Relaxed structures: HgGa2Se4

Biaxial strain was applied to HgGa2Se4 in the (110) plane. Positive strain is tensile. The atoms and the rest of the lattice relaxed, so that the only stress is the imposed one.

HgGa2Se4 (I-4), -1% biaxial strain in the (110) plane, relaxed in r2SCAN (VASP):
{"group": "C2", "cell": {"a": 8.135, "b": 10.74, "c": 5.8, "beta": 134.5}, "sites": [["Ga", "2a", 0, 0.5003, 0], ["Ga", "2b", 0, 0.7506, 0.5], ["Hg", "2a", 0, 0.0019, 0], ["Se", "4c", 0.2257, 0.3596, 0.9888], ["Se", "4c", 0.2384, 0.639, 0.461]]}

HgGa2Se4 (I-4), -1% biaxial strain in the (110) plane, relaxed in PBEsol (GPAW):
{"group": "C2", "cell": {"a": 8.029, "b": 10.735, "c": 5.726, "beta": 134.51}, "sites": [["Ga", "2a", 0, 0.5004, 0], ["Ga", "2b", 0, 0.7506, 0.5], ["Hg", "2a", 0, 0.0018, 0], ["Se", "4c", 0.2205, 0.3572, 0.9743], ["Se", "4c", 0.2479, 0.6414, 0.4653]]}

HgGa2Se4 (I-4), -2% biaxial strain in the (110) plane, relaxed in r2SCAN (VASP):
{"group": "C2", "cell": {"a": 8.053, "b": 10.631, "c": 5.793, "beta": 133.98}, "sites": [["Ga", "2a", 0, 0.5006, 0], ["Ga", "2b", 0, 0.7512, 0.5], ["Hg", "2a", 0, 0.004, 0], ["Se", "4c", 0.2264, 0.3581, 0.9892], ["Se", "4c", 0.2402, 0.6391, 0.4602]]}

HgGa2Se4 (I-4), -2% biaxial strain in the (110) plane, relaxed in PBEsol (GPAW):
{"group": "C2", "cell": {"a": 7.948, "b": 10.626, "c": 5.721, "beta": 133.99}, "sites": [["Ga", "2a", 0, 0.4991, 0], ["Ga", "2b", 0, 0.7488, 0.5], ["Hg", "2a", 0, 0.9963, 0], ["Se", "4c", 0.2147, 0.3585, 0.4648], ["Se", "4c", 0.2463, 0.6444, 0.0251]]}

HgGa2Se4 (I-4), -3% biaxial strain in the (110) plane, relaxed in r2SCAN (VASP):
{"group": "C2", "cell": {"a": 7.971, "b": 10.523, "c": 5.789, "beta": 133.45}, "sites": [["Ga", "2a", 0, 0.5009, 0], ["Ga", "2b", 0, 0.7519, 0.5], ["Hg", "2a", 0, 0.0063, 0], ["Se", "4c", 0.2274, 0.3565, 0.9899], ["Se", "4c", 0.2421, 0.639, 0.4596]]}

HgGa2Se4 (I-4), -3% biaxial strain in the (110) plane, relaxed in PBEsol (GPAW):
{"group": "C2", "cell": {"a": 7.867, "b": 10.518, "c": 5.717, "beta": 133.44}, "sites": [["Ga", "2a", 0, 0.4986, 0], ["Ga", "2b", 0, 0.748, 0.5], ["Hg", "2a", 0, 0.9942, 0], ["Se", "4c", 0.2122, 0.3586, 0.4643], ["Se", "4c", 0.2464, 0.646, 0.0244]]}

HgGa2Se4 (I-4), -3% biaxial strain in the (110) plane, other dimensions held, relaxed in r2SCAN (VASP):
{"group": "C2", "cell": {"a": 7.971, "b": 10.523, "c": 5.724, "beta": 134.13}, "sites": [["Ga", "2a", 0, 0.4996, 0], ["Ga", "2b", 0, 0.749, 0.5], ["Hg", "2a", 0, 0.9961, 0], ["Se", "4c", 0.2167, 0.3592, 0.4608], ["Se", "4c", 0.2415, 0.6434, 0.019]]}

HgGa2Se4 (I-4), -3% biaxial strain in the (110) plane, other dimensions held, relaxed in PBEsol (GPAW):
{"group": "C2", "cell": {"a": 7.867, "b": 10.518, "c": 5.649, "beta": 134.13}, "sites": [["Ga", "2a", 0, 0.4993, 0], ["Ga", "2b", 0, 0.7487, 0.5], ["Hg", "2a", 0, 0.9965, 0], ["Se", "4c", 0.2112, 0.3568, 0.4653], ["Se", "4c", 0.249, 0.146, 0.9658]]}
